Relaxed structures: HfZr3P4

One point defect at a time was put into HfZr3P4: P vacancy (site 2 of 4); P vacancy (site 4 of 4); P interstitial. The perfect cell has 32 atoms. Its lattice was held, and the atoms relaxed.

HfZr3P4 (P3m1), relaxed in r2SCAN+D3(BJ):
{"group": "P3m1", "cell": {"a": 3.678, "c": 12.466}, "sites": [["Hf", "1a", 0, 0, 0.0001], ["P", "1a", 0, 0, 0.3659], ["P", "1b", "1/3", "2/3", 0.8696], ["P", "1c", "2/3", "1/3", 0.1137], ["P", "1c", "2/3", "1/3", 0.6173], ["Zr", "1a", 0, 0, 0.7337], ["Zr", "1b", "1/3", "2/3", 0.2317], ["Zr", "1b", "1/3", "2/3", 0.5008]]}

A neutral P vacancy (site 2 of 4) in HfZr3P4 (P3m1), 32-atom cell, relaxed in r2SCAN:
{"group": "P3m1", "cell": {"a": 7.396, "c": 12.515}, "sites": [["Hf", "1b", "1/3", "2/3", 0.0002], ["Hf", "3d", 0.3472, 0.1736, 0.9983], ["P", "1b", "1/3", "2/3", 0.6339], ["P", "1c", "2/3", "1/3", 0.3848], ["P", "1c", "2/3", "1/3", 0.8838], ["P", "3d", 0.1658, 0.3317, 0.8888], ["P", "3d", 0.1659, 0.3317, 0.3802], ["P", "3d", 0.3317, 0.1658, 0.6341], ["P", "3d", 0.5007, 0.0014, 0.1304], ["Zr", "1a", 0, 0, 0.498], ["Zr", "1a", 0, 0, 0.7696], ["Zr", "1b", "1/3", "2/3", 0.2658], ["Zr", "3d", 0.0008, 0.5004, 0.4999], ["Zr", "3d", 0.0009, 0.5005, 0.7677], ["Zr", "3d", 0.3473, 0.1736, 0.2676]]}

A neutral P vacancy (site 2 of 4) in HfZr3P4 (P3m1), 32-atom cell, relaxed in PBEsol:
{"group": "P3m1", "cell": {"a": 7.304, "c": 12.445}, "sites": [["Hf", "1b", "1/3", "2/3", 0.0001], ["Hf", "3d", 0.345, 0.1725, 0.9985], ["P", "1b", "1/3", "2/3", 0.6338], ["P", "1c", "2/3", "1/3", 0.3847], ["P", "1c", "2/3", "1/3", 0.8838], ["P", "3d", 0.1659, 0.3318, 0.3806], ["P", "3d", 0.166, 0.3319, 0.888], ["P", "3d", 0.3319, 0.1659, 0.634], ["P", "3d", 0.5008, 0.0015, 0.1309], ["Zr", "1a", 0, 0, 0.4979], ["Zr", "1a", 0, 0, 0.7696], ["Zr", "1b", "1/3", "2/3", 0.266], ["Zr", "3d", 0.0011, 0.5005, 0.7679], ["Zr", "3d", 0.0011, 0.5006, 0.4997], ["Zr", "3d", 0.3456, 0.1728, 0.2677]]}

A neutral P vacancy (site 2 of 4) in HfZr3P4 (P3m1), 32-atom cell, relaxed in r2SCAN+D3(BJ):
{"group": "P3m1", "cell": {"a": 7.356, "c": 12.466}, "sites": [["Hf", "1b", "1/3", "2/3", 0.0002], ["Hf", "3d", 0.3456, 0.1728, 0.9987], ["P", "1b", "1/3", "2/3", 0.6339], ["P", "1c", "2/3", "1/3", 0.3843], ["P", "1c", "2/3", "1/3", 0.8844], ["P", "3d", 0.1659, 0.3317, 0.3803], ["P", "3d", 0.1659, 0.3318, 0.8886], ["P", "3d", 0.3318, 0.1659, 0.6341], ["P", "3d", 0.5006, 0.0011, 0.1305], ["Zr", "1a", 0, 0, 0.4981], ["Zr", "1a", 0, 0, 0.7695], ["Zr", "1b", "1/3", "2/3", 0.2657], ["Zr", "3d", 0.0008, 0.5004, 0.7678], ["Zr", "3d", 0.0008, 0.5004, 0.4999], ["Zr", "3d", 0.346, 0.173, 0.2673]]}

A neutral P vacancy (site 4 of 4) in HfZr3P4 (P3m1), 32-atom cell, relaxed in r2SCAN:
{"group": "P3m1", "cell": {"a": 7.396, "c": 12.515}, "sites": [["Hf", "1a", 0, 0, 0], ["Hf", "3d", 0.5005, 0.001, 0.0019], ["P", "1a", 0, 0, 0.6396], ["P", "1b", "1/3", "2/3", 0.3826], ["P", "1c", "2/3", "1/3", 0.1249], ["P", "3d", 0.0028, 0.5014, 0.6351], ["P", "3d", 0.1683, 0.3365, 0.1295], ["P", "3d", 0.3332, 0.1666, 0.3827], ["P", "3d", 0.3333, 0.1666, 0.8865], ["Zr", "1a", 0, 0, 0.266], ["Zr", "1c", "2/3", "1/3", 0.4994], ["Zr", "1c", "2/3", "1/3", 0.7684], ["Zr", "3d", 0.0006, 0.5003, 0.266], ["Zr", "3d", 0.1654, 0.3307, 0.766], ["Zr", "3d", 0.1671, 0.3342, 0.4995]]}

A neutral P vacancy (site 4 of 4) in HfZr3P4 (P3m1), 32-atom cell, relaxed in PBEsol:
{"group": "P3m1", "cell": {"a": 7.304, "c": 12.445}, "sites": [["Hf", "1c", "2/3", "1/3", 0.9998], ["Hf", "3d", 0.166, 0.3321, 0.001], ["P", "1a", 0, 0, 0.3826], ["P", "1b", "1/3", "2/3", 0.1248], ["P", "1c", "2/3", "1/3", 0.6397], ["P", "3d", 0, 0.5, 0.886], ["P", "3d", 0.1652, 0.3304, 0.6349], ["P", "3d", 0.3303, 0.1652, 0.1302], ["P", "3d", 0.5001, 0.0001, 0.3829], ["Zr", "1b", "1/3", "2/3", 0.4994], ["Zr", "1b", "1/3", "2/3", 0.7686], ["Zr", "1c", "2/3", "1/3", 0.2661], ["Zr", "3d", 0.1667, 0.3334, 0.266], ["Zr", "3d", 0.3328, 0.1664, 0.4995], ["Zr", "3d", 0.3348, 0.1674, 0.7667]]}

A neutral P vacancy (site 4 of 4) in HfZr3P4 (P3m1), 32-atom cell, relaxed in r2SCAN+D3(BJ):
{"group": "P3m1", "cell": {"a": 7.356, "c": 12.466}, "sites": [["Hf", "1a", 0, 0, 0.0001], ["Hf", "3d", 0.0006, 0.5003, 0.0015], ["P", "1a", 0, 0, 0.6399], ["P", "1b", "1/3", "2/3", 0.3826], ["P", "1c", "2/3", "1/3", 0.1246], ["P", "3d", 0.0028, 0.5014, 0.635], ["P", "3d", 0.1682, 0.3365, 0.1297], ["P", "3d", 0.3332, 0.1666, 0.3827], ["P", "3d", 0.3333, 0.1666, 0.8864], ["Zr", "1a", 0, 0, 0.266], ["Zr", "1c", "2/3", "1/3", 0.4994], ["Zr", "1c", "2/3", "1/3", 0.7683], ["Zr", "3d", 0.0001, 0.5001, 0.2658], ["Zr", "3d", 0.1661, 0.3322, 0.7663], ["Zr", "3d", 0.1669, 0.3338, 0.4997]]}

A neutral P interstitial in HfZr3P4 (P3m1), 32-atom cell, relaxed in r2SCAN:
{"group": "P3m1", "cell": {"a": 7.396, "c": 12.515}, "sites": [["Hf", "1c", "2/3", "1/3", 0.9953], ["Hf", "3d", 0.1644, 0.3288, 0.0022], ["P", "1a", 0, 0, 0.1349], ["P", "1a", 0, 0, 0.3919], ["P", "1a", 0, 0, 0.8807], ["P", "1b", "1/3", "2/3", 0.1319], ["P", "1c", "2/3", "1/3", 0.6363], ["P", "3d", 0.0029, 0.5015, 0.3865], ["P", "3d", 0.0032, 0.5016, 0.8866], ["P", "3d", 0.1669, 0.3339, 0.6362], ["P", "3d", 0.3694, 0.1847, 0.1323], ["Zr", "1b", "1/3", "2/3", 0.5045], ["Zr", "1b", "1/3", "2/3", 0.7677], ["Zr", "1c", "2/3", "1/3", 0.2737], ["Zr", "3d", 0.165, 0.3299, 0.268], ["Zr", "3d", 0.3353, 0.1677, 0.7683], ["Zr", "3d", 0.3356, 0.1678, 0.5036]]}

A neutral P interstitial in HfZr3P4 (P3m1), 32-atom cell, relaxed in PBEsol:
{"group": "P3m1", "cell": {"a": 7.304, "c": 12.445}, "sites": [["Hf", "1a", 0, 0, 0.9938], ["Hf", "3d", 0.0033, 0.5016, 0.0015], ["P", "1a", 0, 0, 0.6362], ["P", "1b", "1/3", "2/3", 0.135], ["P", "1b", "1/3", "2/3", 0.3911], ["P", "1b", "1/3", "2/3", 0.881], ["P", "1c", "2/3", "1/3", 0.1324], ["P", "3d", 0.1481, 0.2962, 0.1328], ["P", "3d", 0.3365, 0.1683, 0.3869], ["P", "3d", 0.3368, 0.1684, 0.8858], ["P", "3d", 0.5001, 0.0001, 0.6361], ["Zr", "1a", 0, 0, 0.2755], ["Zr", "1c", "2/3", "1/3", 0.5044], ["Zr", "1c", "2/3", "1/3", 0.7678], ["Zr", "3d", 0.0023, 0.5012, 0.2687], ["Zr", "3d", 0.1656, 0.3312, 0.5032], ["Zr", "3d", 0.1656, 0.3313, 0.7687]]}

A neutral P interstitial in HfZr3P4 (P3m1), 32-atom cell, relaxed in r2SCAN+D3(BJ):
{"group": "P3m1", "cell": {"a": 7.356, "c": 12.466}, "sites": [["Hf", "1c", "2/3", "1/3", 0.9951], ["Hf", "3d", 0.1646, 0.3291, 0.0022], ["P", "1a", 0, 0, 0.1348], ["P", "1a", 0, 0, 0.3917], ["P", "1a", 0, 0, 0.8808], ["P", "1b", "1/3", "2/3", 0.132], ["P", "1c", "2/3", "1/3", 0.6363], ["P", "3d", 0.003, 0.5015, 0.3865], ["P", "3d", 0.0032, 0.5016, 0.8865], ["P", "3d", 0.1669, 0.3338, 0.6362], ["P", "3d", 0.3694, 0.1847, 0.1324], ["Zr", "1b", "1/3", "2/3", 0.5046], ["Zr", "1b", "1/3", "2/3", 0.7677], ["Zr", "1c", "2/3", "1/3", 0.2739], ["Zr", "3d", 0.1651, 0.3302, 0.268], ["Zr", "3d", 0.3354, 0.1677, 0.7683], ["Zr", "3d", 0.3356, 0.1678, 0.5036]]}
